Relaxed structures: NiF2

In NiF2, one Ni atom in 8 was replaced by Al, Fe or Cu. All runs used one cell of 24 atoms, in which the atoms and the lattice relaxed.

NiF2 (Cmmm), spin-polarized, relaxed in r2SCAN (VASP):
{"group": "Cmmm", "cell": {"a": 6.568, "b": 6.569, "c": 3.062}, "sites": [["F", "4g", 0.1972, 0.5, 0], ["F", "4j", 0, 0.1973, 0.5], ["Ni", "2a", 0, 0, 0], ["Ni", "2c", 0, 0.5, 0.5]]}

NiF2 (started in Cmmm), spin-polarized, relaxed in PBEsol (VASP) (doubtful: it relaxed to a cell whose proportions differ from the given one's by over 8%):
{"group": "P4_2/mnm", "cell": {"a": 4.629, "c": 3.039}, "sites": [["F", "4f", 0.1975, 0.8025, 0.5], ["Ni", "2a", 0, 0, 0]]}

Al substituting for Ni in NiF2 (Cmmm), 1 in 8, spin-polarized, relaxed in r2SCAN (VASP):
{"group": "Immm", "cell": {"a": 6.527, "b": 6.607, "c": 12.256}, "sites": [["Al", "2d", 0, 0.5, 0], ["F", "4e", 0.1989, 0, 0], ["F", "4f", 0.2179, 0, 0.5], ["F", "8l", 0, 0.2995, 0.3771], ["F", "8l", 0, 0.3158, 0.11], ["F", "8m", 0.1983, 0, 0.2484], ["Ni", "2b", 0, 0.5, 0.5], ["Ni", "4i", 0, 0, 0.1233], ["Ni", "4i", 0, 0, 0.3745], ["Ni", "4j", 0, 0.5, 0.2511]]}

Al substituting for Ni in NiF2 (Cmmm), 1 in 8, spin-polarized, relaxed in PBEsol (VASP) (doubtful: it relaxed to a cell whose proportions differ from the given one's by over 8%):
{"group": "Immm", "cell": {"a": 6.512, "b": 6.601, "c": 12.164}, "sites": [["Al", "2d", 0, 0.5, 0], ["F", "4e", 0.199, 0, 0], ["F", "4f", 0.2161, 0, 0.5], ["F", "8l", 0, 0.2999, 0.3765], ["F", "8l", 0, 0.3151, 0.1116], ["F", "8m", 0.1986, 0, 0.2483], ["Ni", "2b", 0, 0.5, 0.5], ["Ni", "4i", 0, 0, 0.1232], ["Ni", "4i", 0, 0, 0.3738], ["Ni", "4j", 0, 0.5, 0.2514]]}

Fe substituting for Ni in NiF2 (Cmmm), 1 in 8, spin-polarized, relaxed in r2SCAN (VASP):
{"group": "Immm", "cell": {"a": 6.571, "b": 6.575, "c": 12.36}, "sites": [["F", "4e", 0.1962, 0, 0], ["F", "4f", 0.1961, 0, 0.5], ["F", "8l", 0, 0.301, 0.1302], ["F", "8l", 0, 0.3022, 0.3763], ["F", "8m", 0.1969, 0, 0.2503], ["Fe", "2d", 0, 0.5, 0], ["Ni", "2b", 0, 0.5, 0.5], ["Ni", "4i", 0, 0, 0.1258], ["Ni", "4i", 0, 0, 0.3741], ["Ni", "4j", 0, 0.5, 0.2522]]}

Fe substituting for Ni in NiF2 (Cmmm), 1 in 8, spin-polarized, relaxed in PBEsol (VASP) (doubtful: it relaxed to a cell whose proportions differ from the given one's by over 8%):
{"group": "Immm", "cell": {"a": 6.562, "b": 6.568, "c": 12.249}, "sites": [["F", "4e", 0.1964, 0, 0], ["F", "4f", 0.1982, 0, 0.5], ["F", "8l", 0, 0.3018, 0.3764], ["F", "8l", 0, 0.3028, 0.1276], ["F", "8m", 0.1966, 0, 0.2499], ["Fe", "2d", 0, 0.5, 0], ["Ni", "2b", 0, 0.5, 0.5], ["Ni", "4i", 0, 0, 0.1255], ["Ni", "4i", 0, 0, 0.3739], ["Ni", "4j", 0, 0.5, 0.2523]]}

Cu substituting for Ni in NiF2 (Cmmm), 1 in 8, spin-polarized, relaxed in r2SCAN (VASP):
{"group": "Immm", "cell": {"a": 6.517, "b": 6.564, "c": 12.349}, "sites": [["Cu", "2d", 0, 0.5, 0], ["F", "4e", 0.1961, 0, 0], ["F", "4f", 0.203, 0, 0.5], ["F", "8l", 0, 0.3006, 0.13], ["F", "8l", 0, 0.302, 0.3762], ["F", "8m", 0.1966, 0, 0.2509], ["Ni", "2b", 0, 0.5, 0.5], ["Ni", "4i", 0, 0, 0.1259], ["Ni", "4i", 0, 0, 0.3749], ["Ni", "4j", 0, 0.5, 0.2512]]}

Cu substituting for Ni in NiF2 (Cmmm), 1 in 8, spin-polarized, relaxed in PBEsol (VASP) (doubtful: it relaxed to a cell whose proportions differ from the given one's by over 8%):
{"group": "Immm", "cell": {"a": 6.518, "b": 6.542, "c": 12.242}, "sites": [["Cu", "2d", 0, 0.5, 0], ["F", "4e", 0.1961, 0, 0], ["F", "4f", 0.1986, 0, 0.5], ["F", "8l", 0, 0.2996, 0.1305], ["F", "8l", 0, 0.3025, 0.3758], ["F", "8m", 0.197, 0, 0.2509], ["Ni", "2b", 0, 0.5, 0.5], ["Ni", "4i", 0, 0, 0.1261], ["Ni", "4i", 0, 0, 0.3752], ["Ni", "4j", 0, 0.5, 0.2509]]}
